Relaxed structures: Cd6S5Se

In Cd6S5Se, every Cd atom was replaced by Zn or Hg. Each began in the structure of Cd6S5Se, and the atoms and the lattice relaxed within its symmetry.

Cd6S5Se (P31m), relaxed in r2SCAN (VASP):
{"group": "P31m", "cell": {"a": 7.268, "c": 6.825}, "sites": [["Cd", "1a", 0, 0, 0.9857], ["Cd", "2b", "1/3", "2/3", 0.002], ["Cd", "3c", 0, 0.6566, 0.5037], ["S", "2b", "1/3", "2/3", 0.3763], ["S", "3c", 0, 0.6634, 0.8776], ["Se", "1a", 0, 0, 0.3755]]}

Zn6S5Se (P31m), relaxed in r2SCAN (VASP):
{"group": "P31m", "cell": {"a": 6.645, "c": 6.295}, "sites": [["S", "2b", "1/3", "2/3", 0.3756], ["S", "3c", 0, 0.663, 0.8762], ["Se", "1a", 0, 0, 0.3745], ["Zn", "1a", 0, 0, 0.9855], ["Zn", "2b", "1/3", "2/3", 0.0035], ["Zn", "3c", 0, 0.655, 0.5051]]}

Zn6S5Se (P31m), relaxed in PBEsol (GPAW):
{"group": "P31m", "cell": {"a": 6.607, "c": 6.262}, "sites": [["S", "2b", "1/3", "2/3", 0.3752], ["S", "3c", 0, 0.663, 0.8762], ["Se", "1a", 0, 0, 0.3746], ["Zn", "1a", 0, 0, 0.9859], ["Zn", "2b", "1/3", "2/3", 0.0033], ["Zn", "3c", 0, 0.6547, 0.5053]]}

Hg6S5Se (P31m), relaxed in PBEsol (GPAW):
{"group": "P31m", "cell": {"a": 7.275, "c": 6.853}, "sites": [["Hg", "1a", 0, 0, 0.9853], ["Hg", "2b", "1/3", "2/3", 0.0023], ["Hg", "3c", 0, 0.6567, 0.5041], ["S", "2b", "1/3", "2/3", 0.3761], ["S", "3c", 0, 0.6634, 0.8775], ["Se", "1a", 0, 0, 0.375]]}

Hg6S5Se (P31m), held on the lattice of Cd6S5Se, relaxed in r2SCAN (VASP):
{"group": "P31m", "cell": {"a": 7.268, "c": 6.825}, "sites": [["Hg", "1a", 0, 0, 0.9841], ["Hg", "2b", "1/3", "2/3", 0.0022], ["Hg", "3c", 0, 0.6569, 0.5038], ["S", "2b", "1/3", "2/3", 0.3766], ["S", "3c", 0, 0.6633, 0.878], ["Se", "1a", 0, 0, 0.3749]]}

Hg6S5Se (P31m), held on the lattice of Cd6S5Se, relaxed in PBEsol (GPAW):
{"group": "P31m", "cell": {"a": 7.183, "c": 6.753}, "sites": [["Hg", "1a", 0, 0, 0.9839], ["Hg", "2b", "1/3", "2/3", 0.0024], ["Hg", "3c", 0, 0.6567, 0.5042], ["S", "2b", "1/3", "2/3", 0.3763], ["S", "3c", 0, 0.6632, 0.878], ["Se", "1a", 0, 0, 0.3745]]}
